Relaxed structures: BaTi2HfO6

In BaTi2HfO6, every Ba atom was replaced by Sr or Pb. Each began in the structure of BaTi2HfO6, and the atoms and the lattice relaxed within its symmetry.

PbTi2HfO6 (P4/mmm), held on the lattice of BaTi2HfO6, relaxed in PBEsol (Quantum ESPRESSO):
{"group": "P4/mmm", "cell": {"a": 3.903, "c": 7.651}, "sites": [["Hf", "1c", 0.5, 0.5, 0], ["O", "1a", 0, 0, 0], ["O", "1b", 0, 0, 0.5], ["O", "4i", 0, 0.5, 0.1888], ["Pb", "1d", 0.5, 0.5, 0.5], ["Ti", "2g", 0, 0, 0.2406]]}
